Monoclinic Cu2BiF8 from first principles

This crystal was modelled from Ag2SbF8 (C2/m) by replacing Sb by Bi, then replacing Ag by Cu.

rev-vdW-DF2: plane-wave DFT (VASP), gave the structure
r2SCAN+D3(BJ): meta-GGA DFT (VASP), at the rev-vdW-DF2 geometry
SCAN+rVV10: meta-GGA DFT (VASP), at the rev-vdW-DF2 geometry

Computing times, on virtual CPUs of a shared Intel Xeon server
Method | k-points | One run
rev-vdW-DF2 (VASP) | 5×5×6 | not given
r2SCAN+D3(BJ) (VASP) | 5×5×6 | not given
SCAN+rVV10 (VASP) | 5×5×6 | not given
PBEsol+DMFT (w2dynamics) | 8×6×6 | 13 min on 8 CPUs
One run is the wall time to compute the 11-atom cell from scratch, at fixed geometry with those k-points, plus any analysis of its bands, orbitals and charges, which differs between methods. DMFT's k-points and times are for primitive cells, which can have fewer atoms, and one run covers its bands and all the iterations of its loop.

The cell's proportions changed by 25% as it relaxed. A machine-learned potential finds that this structure, once disturbed, distorts and gains at least 18 meV per atom. rev-vdW-DF2 often misses the gap of magnetic compounds like this one. SCAN+rVV10 is the meta-GGA SCAN with nonlocal correlation for dispersion forces. The density of states is a broadened average over interpolated bands, and can be 20% or more from the value at the Fermi level itself. The spins were started parallel, and another order may lie lower.

The crystal is monoclinic (C2/m). Its primitive cell in extended XYZ format, in Å:
11
Lattice="4.7982 -3.5735 0.0754 4.7982 3.5735 0.0754 -0.3096 0 4.3588" pbc="T T T"
F 1.584 0 3.18
F 7.703 0 1.33
F 3.885 0 1.117
F 5.402 0 3.392
F 5.786 -1.899 1.222
F 3.501 1.899 3.288
F 3.501 -1.899 3.288
F 5.786 1.899 1.222
Cu 3.472 0 3.261
Cu 5.815 0 1.248
Bi 0 0 0

Property | rev-vdW-DF2 | r2SCAN+D3(BJ) | SCAN+rVV10
Formation energy (eV/atom) | −1.825 | n/a | n/a
Spin moment per atom (μB) | 0.23 | 0.25 | 0.26
Volume per atom (Å³) | 13.60 | n/a | n/a
Density of states within 0.4 eV of E_F (states/eV per atom) | 0.26 | 0.18 | 0.17

It has no band gap in rev-vdW-DF2, and the states at the Fermi level are mainly Cu d and F p. Local-orbital optB88-vdW in the program SIESTA disagrees on the density of states within 0.4 eV of E_F, giving 0.61 states/eV per atom. Dynamical mean-field theory (PBEsol+DMFT in w2dynamics; U = 9.4 eV and J = 0.98 eV on Cu d; a static U of 12 eV on F p) describes the paramagnet at 600 K. Such results depend on U and J, and some true Mott insulators stay metals. The paramagnet is a semimetal, or has a gap too narrow to survive at this temperature. It has unscreened d moments of up to 1.0 μB.